CdHg6Se3Te4 (R3m)

This crystal was modelled from CdZn6Se3Te4 (R3m; itself made from ZnTe by substitution) by replacing Zn by Hg.

Method
r2SCAN: meta-GGA DFT (VASP), gave the structure
PBEsol: plane-wave DFT (VASP), relaxed for itself
PET-OMat-S: machine-learned potential, relaxed for itself

Computing times, on virtual CPUs of a shared AMD EPYC server
Method | k-points | One run
r2SCAN (VASP) | 7×7×7 | 7.7 min on 16 CPUs
PBEsol (VASP) | 7×7×7 | 3.4 min on 8 CPUs
LAK (VASP) | 7×7×7 | 44 min on 12 CPUs
PET-OMat-S | n/a | under 1 s on 1 CPU
One run is the wall time to compute the 14-atom cell from scratch, at fixed geometry with those k-points, plus any analysis of its bands, orbitals and charges, which differs between methods.

Structure
The crystal is trigonal (R3m). Its primitive cell in POSCAR format:
CdHg6Se3Te4
1.0
2.2682 -3.9287 0
2.2682 3.9287 0
-2.2682 1.3096 25.8773
Hg Se Cd Te
6 3 1 4
Direct
0.2946 0.6473 0.9419
0.4292 0.2146 0.6437
0.996 0.498 0.494
0.5624 0.7812 0.3436
0.1393 0.0696 0.2089
0.7167 0.3584 0.0751
0.2088 0.1044 0.3131
0.7861 0.3931 0.1792
0.3635 0.6817 0.0452
0.8619 0.9309 0.7928
0.9347 0.9674 0.9021
0.5021 0.251 0.7531
0.0689 0.5345 0.6034
0.6359 0.818 0.4539

Cd has 4 Te at 2.81 to 2.83 Å.

Stability
At 0 K, PET-OMat-S finds no imaginary vibration in a supercell of 56 atoms.

Properties
Formation energy (eV/atom): r2SCAN gives −0.252, PBEsol gives −0.188, PET-OMat-S gives −0.205
Volume per atom (Å³): r2SCAN gives 32.94, PBEsol gives 32.09, PET-OMat-S gives 34.21
Bulk modulus (GPa): PET-OMat-S gives 36

It has no band gap in r2SCAN.